Computed properties of Pt2Zn4GaSi (P-6)

Pt2Zn4GaSi was derived from Pt2Zn4AlSi (P-6m2) by replacing Al by Ga, then rearranging the Ga and Si atoms into a pattern of space group P-6.

Method
The geometry is from r2SCAN (VASP, 450 eV cutoff) under symmetry constraints. Values from the machine-learned potential PET-MAD-S 1.6 follow a separate relaxation.

Computing times, on virtual CPUs of a shared Intel Xeon server
Method | k-points | One run
r2SCAN (VASP) | 6×6×4 | not given
r2SCAN (GPAW) | 6×6×4 | 15 min on 8 CPUs
TM (VASP) | 6×6×4 | not given
HSE06 (VASP) | 6×6×4 | not given
PET-MAD-S 1.6 | n/a | under 1 s on 1 CPU
One run is the wall time to compute the 24-atom cell from scratch, at fixed geometry with those k-points, plus any analysis of its bands, orbitals and charges, which differs between methods. HSE06 (VASP) takes its exact exchange from every second k-point along each axis.

The density of states is a broadened average over interpolated bands, and can be 20% or more from the value at the Fermi level itself.

Structure
data_Pt2Zn4GaSi
_symmetry_space_group_name_H-M 'P-6'
_symmetry_Int_Tables_number 174
_cell_length_a 7.268
_cell_length_b 7.268
_cell_length_c 8.038
_cell_angle_alpha 90
_cell_angle_beta 90
_cell_angle_gamma 120
loop_
_atom_site_label
_atom_site_fract_x
_atom_site_fract_y
_atom_site_fract_z
Ga1 0 0 0
Ga2 0.3333 0.6667 0
Si1 0.6667 0.3333 0
Ga3 0 0 0.5
Si2 0.3333 0.6667 0.5
Si3 0.6667 0.3333 0.5
Zn1 0.3299 0.3298 0.3254
Zn2 0.0033 0.3336 0.1714
Pt1 0.3461 0.3332 0
Pt2 0.0002 0.346 0.5

Properties
Method | Formation energy (eV/atom) | Volume per atom (Å³) | Bulk modulus (GPa) | Density of states within 0.4 eV of E_F (states/eV per atom)
r2SCAN | −0.437 | 15.32 | n/a | 0.14
PET-MAD-S 1.6 | −0.432 | 15.30 | 125 | n/a

It has no band gap in r2SCAN. It has none in HSE06 either.

Stability
At 0 K, PET-MAD-S 1.6 finds no imaginary vibration at the zone centre.